Relaxed structures from a DFT study of interstitial Al in BAs (F-43m)

They can include metastable forms, forms that only their symmetry keeps from distorting, and reference structures, such as a clean host or a free molecule. Many lattices were held, and may come from another functional.

A supercell with the defect (1 Al, 32 As and 32 B atoms, charge +1), relaxed in r2SCAN:
65
Lattice="0 9.573 0 -9.573 0 0 0 0 9.573" pbc="T T T"
B -7.158 2.415 0.023
B -2.436 2.415 0.024
B -4.779 4.795 0
B -0.022 4.829 0.024
B -7.158 7.137 0.024
B -2.402 7.172 0
B -4.744 9.551 0.024
B -0.022 9.552 0.023
As -3.59 1.197 1.217
As -5.961 3.613 1.221
As -1.201 3.594 1.203
As -8.377 5.983 1.217
As -3.59 5.983 1.2
As -5.979 8.372 1.203
As -1.22 8.354 1.221
As -8.377 1.197 1.339
B -2.402 0.002 2.403
B -4.779 2.392 2.403
B -0.022 2.415 2.438
B -7.182 4.795 2.403
B -2.396 4.789 2.398
B -9.572 7.172 2.403
B -4.784 7.177 2.398
B -7.158 9.551 2.438
As -5.965 1.197 3.592
As -1.215 1.197 3.592
As -8.377 3.608 3.592
As -3.59 3.591 3.592
As -5.982 5.983 3.592
As -1.198 5.983 3.592
As -8.377 8.358 3.592
As -3.59 8.375 3.592
B -7.158 2.415 4.745
B -0.022 9.551 4.745
B -4.779 0.002 4.78
B -2.402 2.392 4.78
B -9.572 4.795 4.78
B -4.784 4.79 4.785
B -7.182 7.172 4.78
B -2.396 7.177 4.785
As -8.377 1.197 5.844
As -3.59 1.197 5.966
As -5.979 3.595 5.98
As -1.22 3.613 5.962
As -8.377 5.983 5.967
As -3.59 5.983 5.984
As -5.961 8.354 5.962
As -1.201 8.372 5.98
B -4.744 2.415 7.159
B -0.022 2.415 7.16
B -7.158 4.829 7.159
B -2.402 4.795 7.183
B -0.022 7.137 7.159
B -4.779 7.172 7.183
B -7.158 9.552 7.16
B -2.436 9.551 7.159
Al -8.377 1.197 8.378
As -5.843 1.197 8.378
As -1.337 1.197 8.378
As -3.59 3.608 8.378
As -8.377 3.73 8.378
As -5.965 5.983 8.378
As -1.215 5.983 8.378
As -8.377 8.236 8.378
As -3.59 8.358 8.378

A supercell with the defect (1 Al, 108 As and 108 B atoms, charge +1), relaxed in r2SCAN:
217
Lattice="0 14.3596 0 -14.3596 0 0 0 0 14.3596" pbc="T T T"
B -4.792 -0.001 0.001
B -11.94 2.419 0.025
B -7.175 2.396 0.003
B -2.446 2.424 0.017
B -9.564 4.796 0
B -4.796 4.799 0.002
B -0.029 4.845 0.028
B -11.964 7.185 0.003
B -7.177 7.182 0
B -2.404 7.189 0.002
B -9.56 9.564 0.002
B -4.788 9.571 -0.001
B -0.001 9.568 0.001
B -11.936 11.913 0.017
B -7.171 11.955 0.002
B -9.514 14.331 0.028
B -0.013 14.347 0.013
As -8.355 1.199 1.214
As -3.608 1.196 1.208
As -10.742 3.618 1.236
As -5.983 3.595 1.201
As -1.204 3.6 1.204
As -13.161 6.004 1.214
As -8.372 5.988 1.2
As -3.594 5.987 1.198
As -10.765 8.376 1.201
As -5.983 8.376 1.199
As -1.201 8.376 1.201
As -13.164 10.751 1.208
As -8.372 10.765 1.198
As -3.594 10.766 1.197
As -1.216 13.144 1.216
As -10.76 13.155 1.204
As -5.984 13.159 1.201
As -13.156 1.203 1.349
B -2.401 0.007 2.401
B -9.558 2.392 2.408
B -4.793 2.398 2.402
B -0.018 2.424 2.446
B -11.968 4.802 2.408
B -7.179 4.789 2.396
B -2.399 4.794 2.399
B -9.571 7.181 2.396
B -4.788 7.182 2.395
B -0.002 7.189 2.404
B -11.962 9.566 2.402
B -7.178 9.572 2.395
B -2.394 9.574 2.394
B -14.353 11.958 2.401
B -9.565 11.96 2.399
B -4.786 11.965 2.394
B -11.936 14.342 2.446
B -7.171 14.358 2.404
As -10.751 1.199 3.612
As -5.982 1.196 3.598
As -1.209 1.196 3.608
As -13.161 3.608 3.612
As -8.37 3.593 3.597
As -3.594 3.592 3.594
As -10.767 5.989 3.597
As -5.983 5.985 3.592
As -1.198 5.987 3.594
As -13.163 8.377 3.598
As -8.375 8.376 3.592
As -3.592 8.377 3.591
As -10.767 10.766 3.594
As -5.982 10.768 3.591
As -1.198 10.766 3.594
As -13.164 13.151 3.608
As -8.372 13.161 3.594
As -3.594 13.162 3.594
B -4.788 0.001 4.788
B -0.001 -0.001 4.791
B -11.963 2.397 4.792
B -7.176 2.395 4.791
B -2.402 2.398 4.793
B -9.571 4.788 4.788
B -4.789 4.789 4.788
B -0.002 4.799 4.796
B -11.964 7.183 4.791
B -7.179 7.18 4.788
B -2.395 7.182 4.788
B -9.57 9.571 4.788
B -4.787 9.573 4.787
B 0.001 9.571 4.788
B -11.962 11.958 4.793
B -7.178 11.964 4.788
B -2.394 11.965 4.786
B -9.56 14.357 4.796
As -13.163 1.197 5.984
As -8.369 1.196 5.985
As -3.598 1.196 5.982
As -10.767 3.593 5.986
As -5.984 3.591 5.984
As -1.201 3.595 5.983
As -13.164 5.991 5.985
As -8.376 5.984 5.985
As -3.592 5.985 5.983
As -10.769 8.375 5.984
As -5.984 8.376 5.984
As -1.199 8.376 5.983
As -13.163 10.761 5.982
As -8.375 10.767 5.983
As -3.591 10.768 5.982
As -10.765 13.158 5.983
As -5.983 13.16 5.983
As -1.201 13.159 5.983
B -7.177 0 7.177
B -9.565 2.396 7.174
B -4.791 2.395 7.176
B -0.003 2.396 7.175
B -11.964 4.795 7.174
B -7.179 4.788 7.179
B -2.396 4.789 7.179
B -9.571 7.18 7.179
B -4.788 7.18 7.179
B 0 7.182 7.177
B -11.964 9.569 7.176
B -7.179 9.572 7.179
B -2.395 9.572 7.178
B -9.571 11.964 7.179
B -4.788 11.964 7.178
B -0.002 11.955 7.171
B -11.964 14.357 7.175
B -2.404 14.358 7.171
As -10.758 1.192 8.361
As -5.985 1.196 8.369
As -1.215 1.199 8.355
As -13.167 3.602 8.361
As -8.375 3.59 8.374
As -3.597 3.593 8.37
As -10.77 5.985 8.374
As -5.985 5.984 8.375
As -1.2 5.988 8.372
As -13.164 8.374 8.369
As -8.376 8.375 8.375
As -3.592 8.376 8.375
As -10.767 10.763 8.37
As -5.983 10.767 8.375
As -1.198 10.765 8.372
As -13.161 13.145 8.355
As -8.372 13.159 8.372
As -3.594 13.161 8.372
B -11.944 2.416 9.528
B -0.029 14.331 9.514
B -9.564 0 9.564
B -7.174 2.396 9.565
B -2.409 2.392 9.558
B -9.57 4.789 9.57
B -4.788 4.788 9.571
B -0.001 4.796 9.564
B -11.964 7.185 9.565
B -7.179 7.18 9.571
B -2.396 7.181 9.571
B -9.571 9.571 9.571
B -4.789 9.571 9.57
B -0.002 9.564 9.56
B -11.968 11.951 9.558
B -7.179 11.964 9.571
B -2.399 11.96 9.565
B -4.796 14.357 9.56
As -13.17 1.189 10.628
As -1.236 3.618 10.741
As -10.741 13.123 10.741
As -8.361 1.192 10.757
As -3.612 1.199 10.751
As -10.767 3.592 10.767
As -5.986 3.593 10.767
As -13.167 5.999 10.757
As -8.375 5.985 10.769
As -3.597 5.989 10.767
As -10.767 8.373 10.767
As -5.984 8.375 10.769
As -1.201 8.376 10.765
As -13.161 10.748 10.751
As -8.37 10.763 10.767
As -3.594 10.766 10.767
As -5.983 13.159 10.765
As -1.204 13.155 10.76
B -9.528 2.416 11.944
B -0.025 2.419 11.94
B -11.944 4.832 11.944
B -0.017 11.913 11.936
B -11.94 14.335 11.94
B -2.446 14.342 11.936
B -4.792 2.397 11.963
B -7.174 4.795 11.964
B -2.409 4.802 11.968
B -9.565 7.185 11.964
B -4.791 7.183 11.964
B -0.003 7.185 11.964
B -11.963 9.567 11.963
B -7.176 9.569 11.964
B -2.402 9.566 11.962
B -9.558 11.951 11.968
B -4.793 11.958 11.962
B -7.175 14.357 11.964
Al -13.162 1.198 13.162
As -10.628 1.189 13.17
As -5.984 1.197 13.162
As -1.349 1.203 13.156
As -8.361 3.602 13.167
As -3.612 3.608 13.161
As -13.17 3.732 13.17
As -10.758 5.999 13.167
As -5.985 5.991 13.164
As -1.215 6.004 13.161
As -13.163 8.375 13.162
As -8.369 8.374 13.164
As -3.598 8.377 13.163
As -10.751 10.748 13.161
As -5.983 10.761 13.163
As -1.209 10.751 13.164
As -13.156 13.01 13.156
As -8.355 13.145 13.161
As -3.608 13.151 13.164
B -2.401 11.958 14.352

A supercell with the defect (1 Al, 32 As and 32 B atoms, charge +1), relaxed in HSE06 with r2SCAN's correction to the forces for the k-mesh:
65
Lattice="0 9.5368 0 -9.5368 0 0 0 0 9.5368" pbc="T T T"
B -7.128 2.409 0.023
B -2.425 2.408 0.021
B -0.022 4.813 0.022
B -7.129 7.112 0.021
B -4.724 9.515 0.022
B -0.022 9.515 0.022
As -3.577 1.192 1.211
As -5.938 3.599 1.218
As -1.198 3.58 1.197
As -8.345 5.96 1.211
As -3.577 5.96 1.194
As -5.957 8.339 1.197
As -1.216 8.32 1.216
As -8.345 1.192 1.333
B -2.391 0.003 2.391
B -4.759 2.383 2.391
B -0.022 2.408 2.425
B -7.154 4.777 2.391
B -2.386 4.772 2.386
B -9.534 7.146 2.391
B -4.764 7.151 2.386
B -7.129 9.515 2.425
As -5.943 1.191 3.577
As -1.212 1.191 3.576
As -8.346 3.594 3.577
As -3.578 3.577 3.577
As -5.96 5.959 3.577
As -1.194 5.96 3.577
As -8.345 8.325 3.576
As -3.577 8.343 3.577
B -7.13 2.407 4.725
B -0.022 9.515 4.723
B -4.76 0.002 4.759
B -2.392 2.383 4.759
B -9.535 4.777 4.759
B -4.766 4.771 4.765
B -7.154 7.145 4.759
B -2.387 7.15 4.764
As -8.347 1.19 5.82
As -3.578 1.191 5.943
As -1.218 3.599 5.937
As -8.346 5.959 5.943
As -5.938 8.319 5.937
As -5.958 3.579 5.958
As -3.578 5.959 5.96
As -1.198 8.339 5.956
B -4.726 2.407 7.13
B -0.024 2.409 7.127
B -7.13 4.811 7.13
B -0.022 7.112 7.129
B -7.128 9.513 7.127
B -2.425 9.515 7.128
B -2.392 4.777 7.153
B -4.759 7.145 7.153
Al -8.344 1.193 8.343
As -5.821 1.19 8.347
As -1.334 1.192 8.344
As -3.578 3.594 8.345
As -8.347 3.716 8.347
As -5.943 5.959 8.345
As -1.212 5.96 8.345
As -8.345 8.203 8.344
As -3.577 8.325 8.345
B -4.76 4.777 9.534
B -2.391 7.146 9.534

A supercell with the defect (1 Al, 32 As and 32 B atoms, charge +1), relaxed in PBEsol with r2SCAN's correction to the forces for the k-mesh:
65
Lattice="0 9.5552 0 -9.5552 0 0 0 0 9.5552" pbc="T T T"
B -7.144 2.412 0.021
B -2.432 2.411 0.023
B -0.023 4.822 0.022
B -7.144 7.124 0.023
B -4.734 9.533 0.022
B -0.025 9.531 0.024
As -3.584 1.193 1.215
As -5.949 3.606 1.217
As -1.2 3.586 1.2
As -8.362 5.971 1.215
As -3.585 5.971 1.197
As -1.222 8.334 1.221
As -5.97 8.355 1.2
As -8.363 1.192 1.338
B -2.397 0.002 2.397
B -4.768 2.388 2.395
B -0.023 2.411 2.431
B -7.167 4.787 2.396
B -2.391 4.782 2.391
B -9.553 7.158 2.397
B -4.774 7.164 2.391
B -7.144 9.532 2.431
As -5.954 1.194 3.583
As -1.215 1.193 3.584
As -8.362 3.601 3.583
As -3.584 3.584 3.584
As -5.971 5.971 3.584
As -1.198 5.971 3.584
As -8.362 8.34 3.584
As -3.585 8.358 3.584
B -7.142 2.413 4.73
B -0.023 9.533 4.733
B -4.768 0.003 4.768
B -2.396 2.388 4.768
B -9.552 4.787 4.768
B -4.774 4.782 4.773
B -7.167 7.159 4.768
B -2.391 7.164 4.773
As -8.361 1.194 5.825
As -1.217 3.606 5.949
As -5.949 8.338 5.949
As -3.583 1.194 5.953
As -5.968 3.587 5.968
As -8.362 5.972 5.954
As -3.584 5.971 5.971
As -1.2 8.355 5.969
B -4.731 2.413 7.142
B -0.022 2.412 7.143
B -7.142 4.824 7.142
B -0.023 7.124 7.143
B -7.143 9.534 7.143
B -2.432 9.532 7.143
B -2.396 4.787 7.167
B -4.768 7.159 7.167
Al -8.36 1.196 8.359
As -5.825 1.194 8.361
As -1.338 1.192 8.363
As -3.583 3.601 8.361
As -8.361 3.73 8.361
As -5.954 5.972 8.361
As -1.215 5.971 8.362
As -8.364 8.217 8.363
As -3.585 8.34 8.362
B -4.768 4.787 9.552
B -2.397 7.158 9.553
